Relaxed structures from a DFT study of interstitial C in HfO2 (Pca21)

They can include metastable forms and reference structures, such as a clean host or a free molecule. Learned potentials proposed many of the starting structures, and made any amorphous part.

A periodic cell (CHf64O128, charge -2), relaxed in r2SCAN:
193
Lattice="0 10.0601 10.1175 0 10.0601 -10.1175 -10.4923 10.0601 0" pbc="T T T"
O -1.222 10.274 -8.917
O -3.834 14.9 -8.863
O -6.451 15.285 -8.862
O -9.121 19.86 -8.878
O -1.923 12.941 -8.282
O -7.157 17.947 -8.306
Hf -0.16 8.925 -7.621
Hf -2.773 11.236 -7.61
Hf -5.409 13.92 -7.601
Hf -8.041 16.27 -7.585
O -10.014 21.991 -7.454
O -1.399 10.248 -6.347
O -4.03 14.902 -6.331
O -6.65 15.272 -6.341
O -9.213 19.825 -6.294
O -0.695 7.89 -5.784
O -3.3 12.236 -5.765
O -5.937 12.913 -5.809
O -8.541 17.226 -5.756
O -3.325 17.259 -5.787
O -5.94 17.934 -5.783
O -0.691 13.026 -5.571
O -8.423 22.19 -5.545
Hf -2.425 8.904 -5.063
Hf -5.053 11.254 -5.057
Hf -7.689 13.918 -5.073
Hf -10.303 16.279 -5.055
Hf -5.071 16.251 -5.051
Hf -10.279 21.327 -5.096
Hf -2.459 13.937 -5.03
Hf -7.679 18.928 -5.037
O -1.193 5.215 -3.805
O -3.818 9.88 -3.803
O -6.434 10.224 -3.829
O -1.191 10.271 -3.824
O -9.058 14.893 -3.789
O -3.843 14.918 -3.781
O -6.454 15.245 -3.817
O -1.211 15.299 -3.786
O -9.079 19.925 -3.79
O -3.815 19.942 -3.8
O -6.447 20.302 -3.79
O -9.068 24.955 -3.79
O -1.914 7.897 -3.256
O -7.142 12.885 -3.313
O -9.791 17.27 -3.255
O -4.543 17.272 -3.255
O -1.929 17.928 -3.269
O -4.561 12.233 -3.224
O -1.96 12.958 -3.181
O -7.163 17.929 -3.225
O -9.813 22.274 -3.204
O -7.163 23.014 -3.173
Hf -8.038 11.21 -2.618
Hf -0.154 3.841 -2.544
Hf -2.779 6.205 -2.527
Hf -5.413 8.889 -2.531
Hf -0.163 8.902 -2.548
Hf -2.806 11.248 -2.53
Hf -5.495 13.918 -2.453
Hf -0.18 13.915 -2.535
Hf -8.035 16.229 -2.477
Hf -2.809 16.256 -2.518
Hf -5.425 18.938 -2.511
Hf -8.052 21.304 -2.545
O -1.426 5.212 -1.274
O -4.041 9.874 -1.273
O -6.665 10.25 -1.294
O -1.422 10.261 -1.282
O -1.415 15.281 -1.264
O -6.585 15.371 -1.304
O -9.29 19.946 -1.276
O -4.058 19.938 -1.269
O -6.674 20.324 -1.272
O -9.288 24.958 -1.268
O -9.34 14.916 -1.242
O -4.029 14.865 -1.247
O -8.663 12.25 -0.994
O -0.821 2.769 -0.897
O -3.326 7.21 -0.725
O -5.948 7.888 -0.725
O -0.711 7.906 -0.729
O -3.351 12.233 -0.708
O -0.708 12.926 -0.709
O -3.349 17.248 -0.725
O -8.582 17.295 -0.727
O -0.706 17.93 -0.732
O -5.939 17.979 -0.684
O -8.57 22.297 -0.712
O -3.345 22.29 -0.715
O -5.94 22.994 -0.699
O -8.561 27.299 -0.703
O -6.064 12.903 -0.631
Hf -10.326 11.176 -0.193
Hf -2.425 3.85 0.001
Hf -5.068 6.205 0
Hf -7.699 8.888 -0.014
Hf -2.449 8.895 -0.01
Hf -5.09 11.247 -0.003
Hf -2.452 13.921 -0.004
Hf -5.127 16.219 -0.001
Hf -10.316 16.287 0.012
Hf -2.47 18.931 -0.015
Hf -7.695 18.961 -0.008
Hf -10.316 21.303 -0.01
Hf -5.076 21.298 -0.005
Hf -7.693 23.98 -0.005
Hf -10.315 26.324 0.004
Hf -7.966 13.609 0.37
O -1.213 5.223 1.246
O -6.475 10.248 1.247
O -1.213 10.258 1.243
O -9.073 19.955 1.241
O -3.841 9.869 1.256
C -9.578 12.434 1.346
O -3.82 14.914 1.27
O -9.056 15.084 1.295
O -6.461 15.222 1.287
O -1.208 15.284 1.256
O -3.834 19.927 1.255
O -6.449 20.321 1.259
O -9.07 24.961 1.26
O -4.537 7.202 1.803
O -1.923 7.894 1.804
O -4.531 12.235 1.808
O -1.917 12.923 1.804
O -9.776 17.322 1.826
O -4.546 17.259 1.828
O -7.151 17.97 1.807
O -1.908 17.963 1.797
O -9.785 22.299 1.802
O -4.532 22.288 1.811
O -7.157 22.985 1.799
O -9.796 27.307 1.831
O -7.075 12.899 2.104
Hf -2.788 6.2 2.519
Hf -5.414 8.89 2.527
Hf -0.175 8.9 2.522
Hf -2.8 11.238 2.518
Hf -0.168 13.926 2.52
Hf -2.784 16.287 2.527
Hf -5.398 18.96 2.523
Hf -8.031 21.298 2.514
Hf -0.148 3.854 2.578
Hf -8.068 11.171 2.593
Hf -5.362 13.94 2.564
Hf -7.993 16.301 2.553
O -1.404 5.26 3.796
O -4.016 9.864 3.785
O -6.601 10.237 3.799
O -1.416 10.249 3.771
O -9.228 14.866 3.811
O -3.994 14.929 3.805
O -6.61 15.31 3.816
O -1.398 15.292 3.779
O -9.269 19.929 3.754
O -4.024 19.949 3.785
O -6.65 20.313 3.777
O -9.278 24.954 3.791
O -0.689 7.896 4.35
O -3.316 12.233 4.321
O -0.704 12.918 4.298
O -3.318 17.285 4.337
O -5.938 17.953 4.332
O -8.562 22.288 4.309
O -8.568 17.256 4.359
O -5.856 12.981 4.458
Hf -2.451 8.884 5.046
Hf -2.434 13.924 5.041
Hf -7.68 18.944 5.039
Hf -10.324 21.289 5.015
Hf -5.059 11.23 5.066
Hf -7.648 13.912 5.086
Hf -10.311 16.246 5.054
Hf -5.055 16.274 5.066
O -1.199 10.237 6.286
O -3.816 14.91 6.322
O -6.44 15.291 6.338
O -9.086 19.91 6.259
O -1.927 12.908 6.795
O -9.798 22.285 6.764
O -4.544 12.225 6.893
O -9.786 17.237 6.868
O -4.535 17.268 6.874
O -7.166 17.946 6.864
Hf -0.191 8.85 7.542
Hf -2.79 11.254 7.583
Hf -5.405 13.919 7.598
Hf -8.036 16.258 7.592
O -1.469 10.158 8.777
O -9.241 19.844 8.769
O -4.032 14.908 8.852
O -6.654 15.285 8.853

A periodic cell (CHf64O128, charge -1, atomic moments summing to 0.7 μB), relaxed in r2SCAN:
193
Lattice="0 10.0601 10.1175 0 10.0601 -10.1175 -10.4923 10.0601 0" pbc="T T T"
O -1.228 10.293 -8.924
O -3.833 14.899 -8.85
O -6.463 15.271 -8.853
O -9.073 19.96 -8.905
O -1.926 12.922 -8.299
O -7.158 17.947 -8.303
Hf -0.155 8.948 -7.762
Hf -2.809 11.233 -7.589
Hf -5.418 13.921 -7.586
Hf -8.054 16.257 -7.576
O -1.412 10.212 -6.38
O -9.281 19.888 -6.386
O -4.032 14.894 -6.324
O -6.638 15.283 -6.328
O -0.684 7.7 -6.162
O -3.334 12.231 -5.775
O -5.955 12.92 -5.788
O -0.716 12.884 -5.765
O -3.325 17.258 -5.775
O -5.942 17.961 -5.76
O -8.595 22.268 -5.788
O -8.514 17.213 -5.743
Hf -5.09 11.238 -5.059
Hf -7.689 13.919 -5.068
Hf -5.071 16.261 -5.06
Hf -7.71 18.937 -5.064
Hf -10.357 21.206 -5.063
Hf -2.475 8.95 -4.976
Hf -2.446 13.906 -5.044
C -0.389 8.242 -4.91
Hf -10.253 16.254 -4.906
O -1.236 5.24 -3.764
O -3.89 9.887 -3.785
O -6.472 10.255 -3.798
O -1.335 10.451 -3.752
O -9.055 14.875 -3.772
O -3.836 14.915 -3.799
O -6.446 15.273 -3.787
O -1.202 15.293 -3.799
O -3.832 19.935 -3.803
O -9.07 19.961 -3.804
O -6.456 20.297 -3.802
O -9.079 24.96 -3.801
O -4.546 12.246 -3.255
O -7.158 12.917 -3.251
O -4.549 17.265 -3.252
O -1.925 17.95 -3.251
O -9.797 22.297 -3.254
O -7.169 22.972 -3.252
O -1.965 12.997 -3.189
O -7.197 17.949 -3.229
O -2.078 7.989 -3.037
O -9.799 17.083 -2.897
Hf -0.214 8.828 -2.617
Hf -0.17 3.864 -2.51
Hf -2.824 6.199 -2.486
Hf -5.428 8.892 -2.526
Hf -8.037 11.233 -2.537
Hf -2.806 11.261 -2.504
Hf -5.412 13.915 -2.519
Hf -0.179 13.904 -2.529
Hf -8 16.245 -2.456
Hf -2.794 16.258 -2.531
Hf -5.429 18.943 -2.532
Hf -8.058 21.29 -2.526
O -1.417 5.212 -1.25
O -4.042 9.877 -1.261
O -6.666 10.235 -1.269
O -1.402 10.242 -1.264
O -4.029 14.9 -1.256
O -1.41 15.293 -1.258
O -9.29 19.892 -1.297
O -4.047 19.941 -1.282
O -6.662 20.307 -1.271
O -9.283 24.957 -1.273
O -9.255 14.848 -1.23
O -6.627 15.257 -1.234
O -8.567 27.325 -0.756
O -0.71 2.864 -0.723
O -3.338 7.174 -0.659
O -5.949 7.885 -0.712
O -0.691 7.894 -0.673
O -8.558 12.224 -0.718
O -3.327 12.238 -0.678
O -5.95 12.9 -0.717
O -0.701 12.913 -0.714
O -3.335 17.27 -0.742
O -5.94 17.943 -0.718
O -0.697 17.965 -0.738
O -8.581 22.277 -0.717
O -3.329 22.295 -0.724
O -5.96 22.975 -0.723
O -8.501 17.199 -0.593
Hf -2.452 3.856 0.016
Hf -5.083 6.202 0.018
Hf -7.69 8.868 -0.006
Hf -2.432 8.878 -0.014
Hf -5.071 11.228 0.017
Hf -10.306 11.257 -0.045
Hf -7.691 13.908 0.023
Hf -2.432 13.924 0.018
Hf -10.303 16.267 -0.006
Hf -5.051 16.267 0.024
Hf -7.698 18.945 0.004
Hf -2.466 18.956 -0.044
Hf -10.328 21.261 -0.023
Hf -5.08 21.295 -0.005
Hf -7.708 23.971 0.003
Hf -10.313 26.328 -0.015
O -3.833 19.934 1.248
O -1.197 5.212 1.269
O -3.827 9.867 1.265
O -6.453 10.243 1.264
O -1.211 10.245 1.26
O -9.069 14.889 1.286
O -3.798 14.926 1.282
O -6.435 15.275 1.277
O -1.181 15.288 1.277
O -9.083 19.927 1.25
O -6.459 20.31 1.257
O -9.079 24.969 1.256
O -1.909 17.95 1.712
O -9.734 27.37 1.72
O -4.553 7.187 1.836
O -1.928 7.889 1.825
O -9.792 12.228 1.794
O -4.545 12.235 1.824
O -7.158 12.916 1.825
O -1.915 12.917 1.817
O -9.798 17.249 1.835
O -4.523 17.272 1.835
O -7.159 17.956 1.833
O -9.793 22.288 1.813
O -4.546 22.297 1.801
O -7.168 22.976 1.81
Hf -0.172 3.842 2.545
Hf -2.791 6.2 2.535
Hf -5.416 8.882 2.537
Hf -0.181 8.879 2.527
Hf -8.043 11.237 2.534
Hf -2.792 11.234 2.527
Hf -8.043 16.263 2.53
Hf -5.42 18.954 2.531
Hf -8.058 21.297 2.525
Hf -5.408 13.927 2.552
Hf -0.167 13.921 2.556
Hf -2.751 16.293 2.563
O -1.415 5.205 3.797
O -4.039 9.875 3.791
O -6.664 10.247 3.789
O -1.42 10.244 3.785
O -9.291 14.893 3.801
O -4.05 14.928 3.804
O -1.437 15.221 3.801
O -6.675 15.27 3.798
O -9.291 19.928 3.781
O -4.059 19.964 3.779
O -6.672 20.309 3.789
O -9.248 24.939 3.784
O -0.706 7.887 4.343
O -3.335 12.239 4.338
O -5.958 12.913 4.345
O -8.57 17.259 4.341
O -5.939 17.955 4.347
O -8.568 22.283 4.349
O -0.702 12.905 4.359
O -3.288 17.275 4.399
Hf -2.453 8.886 5.056
Hf -5.079 11.226 5.061
Hf -7.716 13.895 5.057
Hf -2.456 13.918 5.067
Hf -10.32 16.261 5.059
Hf -5.074 16.271 5.076
Hf -7.7 18.945 5.055
Hf -10.319 21.289 5.059
O -1.211 10.247 6.303
O -3.845 14.895 6.332
O -6.463 15.271 6.318
O -9.079 19.933 6.308
O -4.548 12.235 6.865
O -1.912 12.923 6.876
O -4.579 17.242 6.898
O -9.787 17.263 6.858
O -7.17 17.951 6.862
O -9.793 22.287 6.887
Hf -0.171 8.886 7.572
Hf -2.801 11.243 7.578
Hf -5.429 13.917 7.585
Hf -8.042 16.258 7.576
O -1.415 10.255 8.812
O -6.668 15.273 8.85
O -9.286 19.933 8.825
O -4.049 14.899 8.859

A periodic cell (CHf64O128, charge +1, atomic moments summing to 0.7 μB), relaxed in r2SCAN:
193
Lattice="0 10.0601 10.1175 0 10.0601 -10.1175 -10.4923 10.0601 0" pbc="T T T"
O -1.259 10.163 -8.927
O -3.811 14.857 -8.844
O -6.441 15.281 -8.838
O -1.589 12.699 -8.261
O -7.184 17.968 -8.282
Hf -0.172 8.898 -7.601
Hf -2.859 11.102 -7.563
Hf -5.409 13.913 -7.573
Hf -8.038 16.264 -7.571
O -9.996 22.184 -7.46
O -1.396 10.26 -6.341
O -4.036 14.907 -6.312
O -6.658 15.268 -6.319
O -9.242 19.871 -6.317
O -0.703 7.893 -5.785
O -3.302 12.228 -5.79
O -5.939 12.917 -5.768
O -8.567 17.237 -5.753
O -3.348 17.277 -5.79
O -5.961 17.936 -5.769
O -8.463 22.226 -5.591
O -0.684 13.091 -5.529
Hf -7.699 13.918 -5.052
Hf -10.323 16.271 -5.056
Hf -10.3 21.347 -5.083
Hf -2.43 8.883 -5.042
Hf -5.069 11.241 -5.039
Hf -2.479 13.912 -4.983
Hf -5.082 16.264 -5.039
Hf -7.71 18.928 -5.031
O -1.219 5.233 -3.803
O -3.83 9.875 -3.796
O -6.45 10.252 -3.782
O -1.205 10.274 -3.813
O -9.083 14.897 -3.785
O -3.858 14.915 -3.767
O -6.467 15.278 -3.78
O -1.224 15.307 -3.758
O -9.096 19.934 -3.793
O -3.83 19.942 -3.792
O -6.457 20.303 -3.786
O -9.064 24.972 -3.741
O -1.926 17.932 -3.264
O -1.911 7.905 -3.248
O -4.551 12.239 -3.247
O -7.174 12.91 -3.247
O -1.97 12.951 -3.162
O -9.795 17.265 -3.238
O -4.545 17.273 -3.244
O -7.178 17.944 -3.22
O -9.802 22.282 -3.2
O -7.148 22.996 -3.185
Hf -0.185 3.859 -2.565
Hf -2.795 6.224 -2.542
Hf -5.422 8.884 -2.512
Hf -0.165 8.91 -2.536
Hf -8.034 11.22 -2.541
Hf -2.802 11.229 -2.511
Hf -5.443 13.914 -2.506
Hf -0.179 13.916 -2.513
Hf -8.059 16.261 -2.508
Hf -2.806 16.256 -2.508
Hf -5.425 18.945 -2.514
Hf -8.053 21.296 -2.53
O -1.417 5.231 -1.274
O -4.042 9.867 -1.26
O -1.414 10.242 -1.272
O -4.062 14.886 -1.252
O -9.278 19.929 -1.264
O -4.047 19.936 -1.261
O -6.662 20.313 -1.26
O -6.667 10.252 -1.247
O -9.317 14.888 -1.233
O -6.692 15.262 -1.249
O -1.426 15.272 -1.246
O -9.285 24.956 -1.239
O -0.827 2.806 -0.895
O -3.332 7.199 -0.712
O -5.965 7.888 -0.702
O -0.706 7.884 -0.71
O -8.647 12.222 -0.734
O -3.349 12.22 -0.694
O -5.999 12.904 -0.695
O -0.706 12.915 -0.695
O -3.354 17.23 -0.706
O -8.589 17.251 -0.687
O -5.962 17.939 -0.706
O -0.719 17.928 -0.739
O -8.562 22.284 -0.697
O -3.333 22.292 -0.71
O -5.935 22.984 -0.691
O -8.558 27.304 -0.678
Hf -10.413 11.154 -0.256
Hf -2.46 3.899 -0.075
Hf -5.079 6.207 0.004
Hf -7.717 8.901 0.026
Hf -2.447 8.888 0.005
Hf -5.085 11.227 0.013
Hf -7.744 13.895 0.013
Hf -2.456 13.907 0.011
Hf -5.098 16.24 0.018
Hf -10.329 16.272 0.023
Hf -2.472 18.901 -0.005
Hf -7.701 18.955 -0.006
Hf -10.316 21.296 0.008
Hf -5.077 21.288 0.002
Hf -7.694 23.968 0.024
Hf -10.321 26.319 0.012
O -9.113 10.033 1.237
O -1.253 5.179 1.272
O -3.837 9.862 1.269
O -6.455 10.237 1.291
O -1.209 10.244 1.257
O -9.092 14.893 1.338
O -3.843 14.888 1.27
O -6.48 15.249 1.278
O -1.206 15.271 1.272
O -9.084 19.915 1.266
O -3.88 19.874 1.264
O -6.462 20.315 1.27
O -9.068 24.966 1.284
C -0.232 2.244 1.535
O -4.555 7.185 1.807
O -1.919 7.882 1.818
O -4.582 12.224 1.826
O -7.282 12.893 1.841
O -1.927 12.914 1.821
O -4.565 17.235 1.829
O -1.929 17.924 1.816
O -7.175 17.952 1.812
O -9.777 22.292 1.813
O -4.439 22.308 1.811
O -7.131 22.965 1.822
O -9.776 27.357 1.802
O -9.81 17.227 1.859
Hf -2.832 6.221 2.532
Hf -5.414 8.872 2.545
Hf -0.174 8.893 2.538
Hf -2.806 11.234 2.53
Hf -5.437 13.911 2.549
Hf -0.171 13.914 2.535
Hf -2.802 16.251 2.537
Hf -5.441 18.924 2.531
Hf -8.043 21.288 2.536
Hf -7.985 11.176 2.619
Hf -8.014 16.285 2.565
Hf -0.141 4.129 2.741
O -1.427 5.298 3.829
O -4.041 9.87 3.798
O -6.633 10.228 3.815
O -1.422 10.248 3.775
O -4.049 14.895 3.79
O -6.648 15.281 3.814
O -1.416 15.28 3.789
O -9.284 19.945 3.78
O -4.029 19.916 3.794
O -6.65 20.311 3.8
O -9.29 24.963 3.8
O -9.219 14.968 3.901
O -3.334 12.227 4.335
O -5.942 12.918 4.35
O -0.705 12.922 4.336
O -5.951 17.944 4.341
O -8.57 22.297 4.341
O -0.693 7.918 4.379
O -8.573 17.298 4.359
O -3.323 17.257 4.359
Hf -2.46 13.92 5.042
Hf -10.324 21.296 5.049
Hf -2.463 8.896 5.054
Hf -5.07 11.229 5.071
Hf -7.665 13.918 5.131
Hf -5.068 16.264 5.067
Hf -7.686 18.96 5.07
Hf -10.31 16.328 5.157
O -1.216 10.252 6.296
O -3.829 14.909 6.324
O -6.436 15.277 6.347
O -9.081 19.937 6.296
O -1.933 12.921 6.81
O -4.545 12.234 6.874
O -9.767 17.26 6.908
O -4.54 17.266 6.885
O -7.162 17.947 6.88
O -9.798 22.271 6.876
Hf -0.199 8.864 7.547
Hf -2.807 11.257 7.572
Hf -5.408 13.912 7.611
Hf -8.017 16.264 7.638
O -1.452 10.184 8.781
O -9.245 19.83 8.79
O -4.008 14.893 8.86
O -6.64 15.273 8.873

A periodic cell (CHf64O128, charge +3, atomic moments summing to 0.7 μB), relaxed in r2SCAN:
193
Lattice="0 10.0601 10.1175 0 10.0601 -10.1175 -10.4923 10.0601 0" pbc="T T T"
O -1.22 10.261 -8.852
O -3.852 14.895 -8.864
O -6.462 15.292 -8.864
O -9.087 19.939 -8.858
O -1.922 12.918 -8.298
O -7.165 17.954 -8.297
Hf -5.401 13.961 -7.676
Hf -0.17 8.908 -7.595
Hf -2.793 11.24 -7.58
Hf -8.043 16.29 -7.582
O -1.416 10.255 -6.317
O -4.06 14.864 -6.328
O -6.629 15.247 -6.324
O -9.28 19.931 -6.326
O -0.693 7.891 -5.789
O -3.344 12.252 -5.756
O -6.077 12.766 -5.77
O -0.707 12.923 -5.769
O -3.31 17.25 -5.782
O -5.945 17.946 -5.773
O -8.569 22.307 -5.777
O -8.55 17.238 -5.747
Hf -2.398 8.861 -5.053
Hf -5.033 16.293 -5.06
Hf -2.431 13.94 -5.047
Hf -10.336 16.299 -5.031
Hf -7.686 18.961 -5.05
Hf -10.302 21.3 -5.044
Hf -4.835 11.139 -4.87
Hf -7.742 14.197 -4.933
O -1.191 5.207 -3.784
O -6.36 10.164 -3.766
O -1.165 10.248 -3.776
O -3.837 14.905 -3.792
O -6.455 15.338 -3.787
O -1.205 15.29 -3.793
O -3.813 19.945 -3.783
O -9.048 19.954 -3.806
O -6.432 20.32 -3.79
O -9.08 24.968 -3.789
O -3.718 9.878 -3.735
O -9.089 14.991 -3.726
O -1.887 7.862 -3.271
O -1.9 12.93 -3.251
O -7.149 12.968 -3.261
O -4.524 17.276 -3.257
O -4.49 12.245 -3.187
O -9.772 17.3 -3.245
O -1.909 17.949 -3.237
O -7.158 17.983 -3.216
O -9.771 22.3 -3.227
O -7.161 22.994 -3.239
Hf -0.172 3.855 -2.497
Hf -2.786 6.2 -2.527
Hf -0.157 8.892 -2.521
Hf -8.019 11.271 -2.498
Hf -5.414 13.935 -2.493
Hf -0.164 13.927 -2.528
Hf -8.044 16.343 -2.451
Hf -2.785 16.269 -2.517
Hf -5.395 18.963 -2.527
Hf -8.024 21.298 -2.525
Hf -5.387 8.856 -2.449
Hf -2.722 11.273 -2.445
O -1.422 5.216 -1.257
O -6.663 10.253 -1.254
O -4.024 14.897 -1.261
O -6.649 15.282 -1.262
O -1.4 15.286 -1.257
O -9.272 19.937 -1.298
O -4.027 9.891 -1.24
O -1.401 10.234 -1.24
O -9.292 14.919 -1.238
O -4.037 19.94 -1.249
O -6.642 20.317 -1.249
O -9.275 24.953 -1.249
O -0.717 2.849 -0.727
O -3.344 7.219 -0.736
O -5.963 7.889 -0.699
O -0.711 7.884 -0.711
O -3.309 12.236 -0.67
O -8.586 12.256 -0.741
O -5.952 12.919 -0.724
O -0.718 12.905 -0.743
O -8.584 17.269 -0.684
O -3.329 17.265 -0.719
O -5.947 17.936 -0.719
O -0.701 17.953 -0.705
O -8.565 22.261 -0.664
O -3.339 22.295 -0.709
O -5.95 22.99 -0.711
O -8.581 27.329 -0.715
Hf -10.361 21.274 -0.05
Hf -2.446 3.85 0.005
Hf -5.069 6.211 -0.009
Hf -7.706 8.897 0.014
Hf -2.454 8.876 0.029
Hf -10.324 11.235 0.01
Hf -5.074 11.241 0.028
Hf -7.701 13.926 0.02
Hf -2.438 13.932 0.02
Hf -5.063 16.244 -0.009
Hf -10.343 16.262 0.029
Hf -7.667 18.929 -0.027
Hf -2.45 18.947 0.007
Hf -5.072 21.312 0.007
Hf -7.699 23.979 -0.003
Hf -10.312 26.33 0.015
O -9.132 19.873 1.178
O -1.223 5.212 1.273
O -3.834 9.87 1.28
O -6.457 10.251 1.271
O -1.213 10.257 1.28
O -9.079 14.907 1.275
O -3.825 14.912 1.266
O -6.452 15.29 1.265
O -1.204 15.29 1.273
O -3.84 19.933 1.277
O -6.475 20.298 1.299
O -9.076 24.96 1.29
O -4.537 7.196 1.813
O -1.916 7.88 1.821
O -9.783 12.24 1.805
O -4.533 12.241 1.829
O -7.158 12.925 1.812
O -1.899 12.933 1.831
O -9.791 17.259 1.839
O -4.524 17.258 1.794
O -7.15 17.965 1.821
O -1.916 17.952 1.817
O -9.794 22.297 1.781
O -4.544 22.301 1.821
O -7.15 22.969 1.8
O -9.78 27.326 1.83
Hf -8.14 21.253 2.271
Hf -0.166 3.852 2.545
Hf -2.794 6.198 2.529
Hf -5.414 8.894 2.538
Hf -0.186 8.878 2.545
Hf -8.038 11.242 2.542
Hf -2.794 11.24 2.538
Hf -5.413 13.926 2.542
Hf -0.175 13.937 2.534
Hf -8.044 16.263 2.529
Hf -2.77 16.252 2.536
Hf -5.353 18.879 2.485
O -9.262 20.043 3.731
O -1.414 5.231 3.798
O -4.035 9.875 3.806
O -1.425 10.242 3.813
O -6.654 10.255 3.799
O -9.278 14.914 3.8
O -4.03 14.919 3.793
O -6.647 15.318 3.799
O -1.399 15.267 3.802
O -4.043 19.918 3.817
O -9.273 24.954 3.845
O -6.744 20.666 3.883
O -3.299 12.241 4.348
O -5.942 12.936 4.346
O -0.605 12.897 4.337
O -8.571 17.275 4.347
O -3.336 17.279 4.321
O -5.962 18.066 4.319
O -8.302 22.332 4.315
O -0.685 7.911 4.357
C -7.037 21.863 4.495
Hf -2.458 8.88 5.076
Hf -5.063 11.248 5.066
Hf -7.685 13.928 5.066
Hf -2.436 13.914 5.077
Hf -10.321 16.265 5.065
Hf -5.065 16.281 5.056
Hf -10.38 21.242 5.101
Hf -7.705 18.859 5.173
O -1.188 10.238 6.335
O -3.821 14.921 6.302
O -6.443 15.292 6.322
O -9.041 19.983 6.309
O -4.529 17.282 6.849
O -9.739 22.343 6.804
O -4.529 12.247 6.874
O -1.895 12.905 6.863
O -9.764 17.285 6.859
O -7.161 17.92 6.89
Hf -0.171 8.867 7.624
Hf -2.802 11.242 7.611
Hf -5.415 13.925 7.587
Hf -8.046 16.232 7.61
O -4.033 14.909 8.845
O -9.28 19.953 8.841
O -1.416 10.246 8.857
O -6.655 15.282 8.854

A periodic cell (CHf32O64, charge +2), relaxed in r2SCAN:
97
Lattice="10.4923 0 0 5.2462 -10.0601 0 5.2462 0 -10.1175" pbc="T T T"
Hf 18.539 -6.233 -10.114
Hf 10.595 -3.83 -10.094
Hf 8.072 -1.188 -10.093
Hf 13.281 -1.201 -10.116
Hf 15.945 -8.989 -10.048
Hf 10.602 -8.924 -10.033
C 14.066 -7.924 -9.971
O 17.16 -5.236 -8.86
O 14.508 -4.808 -8.858
O 14.552 -10.032 -8.758
O 19.774 -9.895 -8.839
O 11.878 -5.179 -8.813
O 9.282 -4.888 -8.848
O 6.66 -0.221 -8.843
O 11.922 -0.2 -8.831
O 13.794 -7.309 -8.675
O 11.211 -7.911 -8.282
O 16.416 -7.898 -8.283
O 8.577 -7.246 -8.319
O 5.946 -2.887 -8.29
O 11.181 -2.863 -8.306
O 8.578 -2.26 -8.334
O 13.8 -2.166 -8.282
Hf 18.174 -8.895 -7.55
Hf 10.303 -6.231 -7.56
Hf 15.618 -6.175 -7.593
Hf 7.703 -3.882 -7.571
Hf 5.054 -1.217 -7.574
Hf 12.909 -8.999 -7.533
Hf 12.919 -3.815 -7.534
Hf 10.322 -1.233 -7.514
O 9.071 -9.882 -6.321
O 14.294 -9.902 -6.267
O 6.433 -5.247 -6.327
O 11.687 -5.227 -6.307
O 9.058 -4.874 -6.317
O 14.309 -4.877 -6.348
O 6.446 -0.208 -6.324
O 11.674 -0.181 -6.295
O 14.979 -7.248 -5.891
O 12.392 -7.886 -5.825
O 9.766 -7.213 -5.761
O 7.156 -2.881 -5.757
O 12.376 -2.848 -5.773
O 4.515 -2.192 -5.784
O 7.146 -7.898 -5.745
O 9.75 -2.205 -5.746
Hf 10.661 -8.882 -5.057
Hf 13.275 -6.215 -5.065
Hf 5.402 -3.864 -5.061
Hf 13.275 -1.176 -5.058
Hf 15.881 -8.885 -5.038
Hf 8.028 -6.221 -5.029
Hf 10.646 -3.869 -5.043
Hf 8.028 -1.197 -5.013
O 9.261 -9.854 -3.813
O 14.536 -9.875 -3.761
O 6.637 -5.222 -3.802
O 11.89 -5.228 -3.791
O 9.264 -4.841 -3.81
O 14.505 -4.847 -3.814
O 6.64 -0.171 -3.797
O 11.899 -0.207 -3.787
O 13.837 -7.231 -3.283
O 5.943 -2.848 -3.269
O 3.325 -2.174 -3.268
O 5.989 -7.881 -3.214
O 11.19 -7.871 -3.247
O 8.593 -7.184 -3.19
O 11.178 -2.863 -3.232
O 8.573 -2.14 -3.203
Hf 7.739 -8.933 -2.592
Hf 5.046 -6.21 -2.55
Hf 10.344 -6.153 -2.574
Hf 7.666 -3.809 -2.579
Hf 12.934 -8.899 -2.51
Hf 12.937 -3.849 -2.534
Hf 5.065 -1.165 -2.543
Hf 10.34 -1.149 -2.491
O 9.09 -9.923 -1.306
O 6.419 -5.188 -1.292
O 11.692 -5.226 -1.26
O 3.809 -4.868 -1.269
O 9.128 -4.704 -1.33
O 6.477 -0.263 -1.268
O 14.311 -9.863 -1.238
O 1.219 -0.051 -1.248
O 12.395 -7.896 -0.73
O 4.634 -7.217 -0.715
O 7.189 -2.934 -0.672
O 1.919 -2.833 -0.74
O 4.541 -2.184 -0.746
O 9.826 -2.116 -0.667
O 7.577 -7.832 -0.567
O 9.762 -7.045 -0.548
Hf 7.962 -5.782 -0.048
Hf 10.705 -3.817 -0.005
